Monoclinic LiAgH2O2 from first principles

LiAgH2O2 was derived from NaAgH2O2 (Pm; itself made from NaOH by substitution) by replacing Na by Li.

How was it computed?
Structure relaxed by PBEsol in the program VASP. Also run on that structure: LAK (VASP).

Computing times, on virtual CPUs of a shared server
Method | k-points | One run
PBEsol (VASP) | 11×10×7 | 2.4 min on 1 CPU
LAK (VASP) | 11×10×7 | 5.5 min on 2 CPUs
One run is the wall time to compute the 6-atom cell from scratch, at fixed geometry with those k-points, plus any analysis of its bands, orbitals and charges, which differs between methods.

A machine-learned potential finds that this structure, once disturbed, distorts and gains at least 45 meV per atom. The density of states is a broadened average over interpolated bands, and can be 20% or more from the value at the Fermi level itself.

What does the calculation predict?
Method | Band gap (eV) | Formation energy (eV/atom) | Volume per atom (Å³) | Density of states at E_F (states/eV per atom)
PBEsol | 0.00 | −0.962 | 10.16 | 0.04
LAK | 0.30 | n/a | n/a | n/a

It has no band gap in PBEsol, and the states at the Fermi level are mainly Ag d and O p. The machine-learned potential MACE-MPA-0 has no result, as it relaxes the crystal to another structure.

Where are the atoms?
The crystal is monoclinic (Pm). Its primitive cell in POSCAR format:
LiAgH2O2
1.0
3.5125 0 -0.4071
0 3.2626 0
-2.3374 0 5.5921
H O Li Ag
2 2 1 1
Direct
0.0515 0 0.4032
0.9336 0.5 0.6158
0.2449 0.5 0.7377
0.9027 0 0.2177
0.5308 0 0.8629
0.3365 0.5 0.1628